Monoclinic Sr3Zr3Co2Ni2 from first principles

The starting structure is that of Gd3CoNi (C2/m), with Gd replaced by equal parts of Sr and Zr in one ordered arrangement.

We optimised the atoms and lattice with plane-wave PBEsol in VASP, keeping the symmetry. For comparison we relaxed it with the machine-learned potential PET-OMat-S.

Computing times, on virtual CPUs of a shared server
Method | k-points | One run
PBEsol (VASP) | 9×9×4 | 2.9 min on 12 CPUs
PET-OMat-S | n/a | under 1 s on 1 CPU
One run is the wall time to compute the 10-atom cell from scratch, at fixed geometry with those k-points, plus any analysis of its bands, orbitals and charges, which differs between methods.

The density of states is a broadened average over interpolated bands, and can be 20% or more from the value at the Fermi level itself. The properties listed below are for a state with no moment on Co or Ni. The k-mesh alone can make changes of about 3% in the density of states, so its trend here is hardly resolved.

Monoclinic, Cm (No. 8), with a = 14.276 Å, b = 3.602 Å, c = 9.925 Å, β = 116.5°
Co 2a (0.7599, 0, 0.780), 2a (0.2103, 0, 0.288)
Ni 2a (0.9519, 0, 0.875), 2a (0.0253, 0, 0.142)
Sr 2a (0.6409, 0, 0.994), 2a (0.3715, 0, 0.617), 2a (0.8928, 0, 0.304)
Zr 2a (0.3759, 0, 0.974), 2a (0.6303, 0, 0.364), 2a (0.1411, 0, 0.662)

Property | Method and value
Formation energy (eV/atom) | PBEsol gives 0.104, PET-OMat-S gives 0.092
Volume per atom (Å³) | PBEsol gives 22.83, PET-OMat-S gives 23.76
Bulk modulus (GPa) | PET-OMat-S gives 40
Density of states at E_F (states/eV per atom) | PBEsol gives 0.98

It has no band gap in PBEsol.

At 0 K, PET-OMat-S finds no imaginary vibration in a supercell of 80 atoms. In PBEsol it is unstable against its elements.